Relaxed structures: B3P2N

Sheets with different numbers of (001) layers were taken from layered B3P2N, stacked as in the bulk. Indices refer to the conventional cell of the ordered crystal (Cmcm). Each sheet stands free in vacuum, and its atoms and in-plane lattice relaxed.

B3P2N (Cmcm), relaxed in LDA (GPAW):
{"group": "Cmcm", "cell": {"a": 8.882, "b": 5.119, "c": 6.754}, "sites": [["B", "4c", 0, 0.4633, 0.75], ["B", "8g", 0.1409, 0.0399, 0.75], ["N", "4c", 0, 0.1803, 0.75], ["P", "8g", 0.1665, 0.3188, 0.25]]}

A sheet of B3P2N (Cmcm), 1 layer, relaxed in rev-vdW-DF2 (VASP):
6
Lattice="5.1663 -0.0039 0 -2.5798 4.4761 0 0 0 13" pbc="T T F"
B 2.492 1.197 6.5
P -0.822 1.426 6.5
P 1.763 2.915 6.5
B -0.09 3.143 6.5
B -2.28 4.41 6.5
N -0.819 4.408 6.5

A sheet of B3P2N (Cmcm), 1 layer, relaxed in LDA (GPAW):
6
Lattice="5.1221 -0.0039 0 -2.5577 4.4378 0 0 0 13" pbc="T T F"
B 2.469 1.185 6.5
P -0.815 1.413 6.5
P 1.748 2.89 6.5
B -0.09 3.118 6.5
B -2.258 4.372 6.5
N -0.812 4.371 6.5

A sheet of B3P2N (Cmcm), 2 layers, relaxed in rev-vdW-DF2 (VASP):
12
Lattice="5.1683 -0.0014 0 -2.5785 4.474 0 0 0 16.4367" pbc="T T F"
B 2.493 1.195 6.494
P -0.819 1.423 6.483
P 1.765 2.913 6.483
B -0.088 3.141 6.501
B -2.276 4.407 6.494
N -0.817 4.407 6.494
B 0.093 0.295 9.942
N 0.825 1.557 9.942
B 2.284 1.558 9.942
B 0.095 2.824 9.936
P 3.405 0.067 9.954
P -1.758 3.052 9.954

A sheet of B3P2N (Cmcm), 2 layers, relaxed in LDA (GPAW):
12
Lattice="5.1248 -0.0005 0 -2.5561 4.435 0 0 0 16.4367" pbc="T T F"
B 2.476 1.175 6.539
P -0.807 1.402 6.535
P 1.756 2.879 6.535
B -0.082 3.107 6.548
B -2.25 4.36 6.539
N -0.805 4.361 6.535
P 3.371 0.076 9.902
B 0.089 0.303 9.898
N 0.814 1.552 9.902
B 2.258 1.553 9.898
B 0.091 2.806 9.889
P -1.747 3.034 9.902
